Relaxed structures: Cu2O

One point defect at a time was put into Cu2O: O vacancy; Cu vacancy; O interstitial. The perfect cell has 24 atoms. Its lattice was held, and the atoms relaxed.

A neutral O vacancy in Cu2O (Pn-3m), 24-atom cell, relaxed in PBE (VASP):
{"group": "I-43m", "cell": {"a": 8.617}, "sites": [["Cu", "8c", 0.1031, 0.1031, 0.8969], ["Cu", "24g", 0.1243, 0.3709, 0.6291], ["O", "6b", 0, 0, 0.5], ["O", "8c", 0.2373, 0.2373, 0.7627]]}

A neutral Cu vacancy in Cu2O (Pn-3m), 24-atom cell, relaxed in PBE (VASP):
{"group": "R-3m", "cell": {"a": 12.187, "c": 7.463}, "sites": [["Cu", "9d", 0, 0.5, 0.5], ["Cu", "18g", 0, 0.2554, 0.5], ["Cu", "18h", 0.0809, 0.1617, 0.1698], ["O", "6c", 0, 0, 0.2609], ["O", "18h", 0.003, 0.5015, 0.7526]]}

A neutral O interstitial in Cu2O (Pn-3m), 24-atom cell, spin-polarized, relaxed in PBE (VASP):
{"group": "I-42m", "cell": {"a": 8.617, "c": 8.617}, "sites": [["Cu", "8i", 0.1219, 0.1219, 0.6515], ["Cu", "8i", 0.1323, 0.1323, 0.1041], ["Cu", "16j", 0.1256, 0.3704, 0.37], ["O", "2b", 0, 0, 0.5], ["O", "4d", 0, 0.5, 0.25], ["O", "4e", 0, 0, 0.2055], ["O", "8i", 0.2362, 0.2362, 0.4989]]}
